Relaxed structures: Pd7Au3Zn2

In Pd7Au3Zn2, one Zn atom in 6 was replaced by Al or Hg. All runs used one cell of 36 atoms, in which the atoms and the lattice relaxed.

Al substituting for Zn in Pd7Au3Zn2 (Fmmm), 1 in 6, relaxed in r2SCAN:
{"group": "Fmm2", "cell": {"a": 7.518, "b": 17.063, "c": 17.196}, "sites": [["Al", "4a", 0, 0, 0.3328], ["Au", "4a", 0, 0, 0.1652], ["Au", "4a", 0, 0, 0.5004], ["Au", "4a", 0, 0, 0.8342], ["Au", "8c", 0, 0.166, 0.9989], ["Au", "8c", 0, 0.1662, 0.6674], ["Au", "8c", 0, 0.1677, 0.3338], ["Pd", "4a", 0, 0, 0.6671], ["Pd", "8b", 0.25, 0.25, 0.0811], ["Pd", "8b", 0.25, 0.25, 0.2522], ["Pd", "8b", 0.25, 0.25, 0.4169], ["Pd", "8c", 0, 0.167, 0.1662], ["Pd", "16e", 0.2465, 0.0825, 0.2528], ["Pd", "16e", 0.2465, 0.0828, 0.4161], ["Pd", "16e", 0.2497, 0.0836, 0.5809], ["Zn", "4a", 0, 0, 0.9994], ["Zn", "8c", 0, 0.1661, 0.8335], ["Zn", "8c", 0, 0.1674, 0.5006]]}

Al substituting for Zn in Pd7Au3Zn2 (Fmmm), 1 in 6, relaxed in PBEsol:
{"group": "Fmm2", "cell": {"a": 7.535, "b": 16.855, "c": 16.955}, "sites": [["Al", "4a", 0, 0, 0.3331], ["Au", "4a", 0, 0, 0.1654], ["Au", "4a", 0, 0, 0.5002], ["Au", "4a", 0, 0, 0.8338], ["Au", "8c", 0, 0.1663, 0.6672], ["Au", "8c", 0, 0.1663, 0.9994], ["Au", "8c", 0, 0.1674, 0.3337], ["Pd", "4a", 0, 0, 0.667], ["Pd", "8b", 0.25, 0.25, 0.0817], ["Pd", "8b", 0.25, 0.25, 0.2518], ["Pd", "8b", 0.25, 0.25, 0.4169], ["Pd", "8c", 0, 0.167, 0.1663], ["Pd", "16e", 0.2473, 0.0827, 0.2522], ["Pd", "16e", 0.2478, 0.083, 0.4163], ["Pd", "16e", 0.2497, 0.0835, 0.5814], ["Zn", "4a", 0, 0, 0.9994], ["Zn", "8c", 0, 0.1662, 0.8335], ["Zn", "8c", 0, 0.1672, 0.5003]]}

Al substituting for Zn in Pd7Au3Zn2 (Fmmm), 1 in 6, relaxed in HSE06:
{"group": "Fmm2", "cell": {"a": 7.255, "b": 17.383, "c": 17.639}, "sites": [["Al", "4a", 0, 0, 0.3325], ["Au", "4a", 0, 0, 0.1645], ["Au", "4a", 0, 0, 0.5018], ["Au", "4a", 0, 0, 0.8339], ["Au", "8c", 0, 0.1655, 0.999], ["Au", "8c", 0, 0.1657, 0.6678], ["Au", "8c", 0, 0.1686, 0.3332], ["Pd", "4a", 0, 0, 0.6677], ["Pd", "8b", 0.25, 0.25, 0.0806], ["Pd", "8b", 0.25, 0.25, 0.2523], ["Pd", "8b", 0.25, 0.25, 0.4171], ["Pd", "8c", 0, 0.167, 0.1661], ["Pd", "16e", 0.2435, 0.0824, 0.4158], ["Pd", "16e", 0.244, 0.0819, 0.2537], ["Pd", "16e", 0.2496, 0.0837, 0.5805], ["Zn", "4a", 0, 0, 0.9991], ["Zn", "8c", 0, 0.1658, 0.8335], ["Zn", "8c", 0, 0.1676, 0.5007]]}

Hg substituting for Zn in Pd7Au3Zn2 (Fmmm), 1 in 6, relaxed in r2SCAN:
{"group": "Fmm2", "cell": {"a": 7.6, "b": 17.13, "c": 17.14}, "sites": [["Au", "4a", 0, 0, 0.1667], ["Au", "4a", 0, 0, 0.4988], ["Au", "4a", 0, 0, 0.8357], ["Au", "8c", 0, 0.1679, 0.3347], ["Au", "8c", 0, 0.1679, 0.9991], ["Au", "8c", 0, 0.169, 0.6659], ["Hg", "4a", 0, 0, 0.6667], ["Pd", "4a", 0, 0, 0.334], ["Pd", "8b", 0.25, 0.25, 0.0828], ["Pd", "8b", 0.25, 0.25, 0.2482], ["Pd", "8b", 0.25, 0.25, 0.4187], ["Pd", "8c", 0, 0.1664, 0.833], ["Pd", "16e", 0.2437, 0.0849, 0.082], ["Pd", "16e", 0.2442, 0.0855, 0.2493], ["Pd", "16e", 0.2496, 0.0838, 0.4187], ["Zn", "4a", 0, 0, 0.9996], ["Zn", "8c", 0, 0.1663, 0.5004], ["Zn", "8c", 0, 0.1672, 0.1666]]}

Hg substituting for Zn in Pd7Au3Zn2 (Fmmm), 1 in 6, relaxed in PBEsol:
{"group": "Fmm2", "cell": {"a": 7.609, "b": 16.908, "c": 16.91}, "sites": [["Au", "4a", 0, 0, 0.1643], ["Au", "4a", 0, 0, 0.5014], ["Au", "4a", 0, 0, 0.8332], ["Au", "8c", 0, 0.1677, 0.6655], ["Au", "8c", 0, 0.1678, 0.0009], ["Au", "8c", 0, 0.1691, 0.3339], ["Hg", "4a", 0, 0, 0.3334], ["Pd", "4a", 0, 0, 0.6662], ["Pd", "8b", 0.25, 0.25, 0.0818], ["Pd", "8b", 0.25, 0.25, 0.2513], ["Pd", "8b", 0.25, 0.25, 0.4172], ["Pd", "8c", 0, 0.1665, 0.1669], ["Pd", "16e", 0.2444, 0.0848, 0.9179], ["Pd", "16e", 0.245, 0.0851, 0.7504], ["Pd", "16e", 0.2497, 0.0837, 0.5818], ["Zn", "4a", 0, 0, 0.0002], ["Zn", "8c", 0, 0.1664, 0.4996], ["Zn", "8c", 0, 0.167, 0.8335]]}
